Relaxed structures: Sc3Sn

In Sc3Sn, every Sc atom was replaced by Ti, Ni or Pd. Each began in the structure of Sc3Sn, and the atoms and the lattice relaxed within its symmetry.

Sc3Sn (Pm-3m), relaxed in LDA (GPAW):
{"group": "Pm-3m", "cell": {"a": 4.385}, "sites": [["Sc", "3c", 0, 0.5, 0.5], ["Sn", "1a", 0, 0, 0]]}

Sc3Sn (Pm-3m), relaxed in TM (VASP):
{"group": "Pm-3m", "cell": {"a": 4.478}, "sites": [["Sc", "3c", 0, 0.5, 0.5], ["Sn", "1a", 0, 0, 0]]}

Sc3Sn (Pm-3m), relaxed in rSCAN (GPAW):
{"group": "Pm-3m", "cell": {"a": 4.506}, "sites": [["Sc", "3c", 0, 0.5, 0.5], ["Sn", "1a", 0, 0, 0]]}

Sc3Sn (Pm-3m), relaxed in WC (SIESTA):
{"group": "Pm-3m", "cell": {"a": 4.457}, "sites": [["Sc", "3c", 0, 0.5, 0.5], ["Sn", "1a", 0, 0, 0]]}

Ti3Sn (Pm-3m), relaxed in r2SCAN (VASP):
{"group": "Pm-3m", "cell": {"a": 4.157}, "sites": [["Sn", "1a", 0, 0, 0], ["Ti", "3c", 0, 0.5, 0.5]]}

Ti3Sn (Pm-3m), relaxed in TM (VASP):
{"group": "Pm-3m", "cell": {"a": 4.134}, "sites": [["Sn", "1a", 0, 0, 0], ["Ti", "3c", 0, 0.5, 0.5]]}

Ti3Sn (Pm-3m), relaxed in rSCAN (GPAW):
{"group": "Pm-3m", "cell": {"a": 4.148}, "sites": [["Sn", "1a", 0, 0, 0], ["Ti", "3c", 0, 0.5, 0.5]]}

Ti3Sn (Pm-3m), relaxed in WC (SIESTA):
{"group": "Pm-3m", "cell": {"a": 4.129}, "sites": [["Sn", "1a", 0, 0, 0], ["Ti", "3c", 0, 0.5, 0.5]]}

Ni3Sn (Pm-3m), relaxed in r2SCAN (VASP):
{"group": "Pm-3m", "cell": {"a": 3.692}, "sites": [["Ni", "3c", 0, 0.5, 0.5], ["Sn", "1a", 0, 0, 0]]}

Ni3Sn (Pm-3m), relaxed in TM (VASP):
{"group": "Pm-3m", "cell": {"a": 3.678}, "sites": [["Ni", "3c", 0, 0.5, 0.5], ["Sn", "1a", 0, 0, 0]]}

Ni3Sn (Pm-3m), relaxed in WC (SIESTA):
{"group": "Pm-3m", "cell": {"a": 3.699}, "sites": [["Ni", "3c", 0, 0.5, 0.5], ["Sn", "1a", 0, 0, 0]]}

Pd3Sn (Pm-3m), relaxed in r2SCAN (VASP):
{"group": "Pm-3m", "cell": {"a": 4.007}, "sites": [["Pd", "3c", 0, 0.5, 0.5], ["Sn", "1a", 0, 0, 0]]}

Pd3Sn (Pm-3m), relaxed in LDA (GPAW):
{"group": "Pm-3m", "cell": {"a": 3.939}, "sites": [["Pd", "3c", 0, 0.5, 0.5], ["Sn", "1a", 0, 0, 0]]}

Pd3Sn (Pm-3m), relaxed in TM (VASP):
{"group": "Pm-3m", "cell": {"a": 3.983}, "sites": [["Pd", "3c", 0, 0.5, 0.5], ["Sn", "1a", 0, 0, 0]]}

Pd3Sn (Pm-3m), relaxed in rSCAN (GPAW):
{"group": "Pm-3m", "cell": {"a": 4.006}, "sites": [["Pd", "3c", 0, 0.5, 0.5], ["Sn", "1a", 0, 0, 0]]}

Pd3Sn (Pm-3m), relaxed in WC (SIESTA):
{"group": "Pm-3m", "cell": {"a": 3.988}, "sites": [["Pd", "3c", 0, 0.5, 0.5], ["Sn", "1a", 0, 0, 0]]}

Ti3Sn (Pm-3m), held on the lattice of Sc3Sn, spin-polarized, relaxed in r2SCAN (VASP):
{"group": "Pm-3m", "cell": {"a": 4.514}, "sites": [["Sn", "1a", 0, 0, 0], ["Ti", "3c", 0, 0.5, 0.5]]}

Ti3Sn (Pm-3m), held on the lattice of Sc3Sn, spin-polarized, relaxed in PBEsol (VASP):
{"group": "Pm-3m", "cell": {"a": 4.446}, "sites": [["Sn", "1a", 0, 0, 0], ["Ti", "3c", 0, 0.5, 0.5]]}

Ti3Sn (Pm-3m), held on the lattice of Sc3Sn, spin-polarized, relaxed in TM (VASP) (doubtful):
{"group": "Pm-3m", "cell": {"a": 4.478}, "sites": [["Sn", "1a", 0, 0, 0], ["Ti", "3c", 0, 0.5, 0.5]]}

Ti3Sn (Pm-3m), held on the lattice of Sc3Sn, spin-polarized, relaxed in rSCAN (GPAW):
{"group": "Pm-3m", "cell": {"a": 4.506}, "sites": [["Sn", "1a", 0, 0, 0], ["Ti", "3c", 0, 0.5, 0.5]]}

Ti3Sn (Pm-3m), held on the lattice of Sc3Sn, spin-polarized, relaxed in WC (SIESTA) (doubtful):
{"group": "Pm-3m", "cell": {"a": 4.457}, "sites": [["Sn", "1a", 0, 0, 0], ["Ti", "3c", 0, 0.5, 0.5]]}
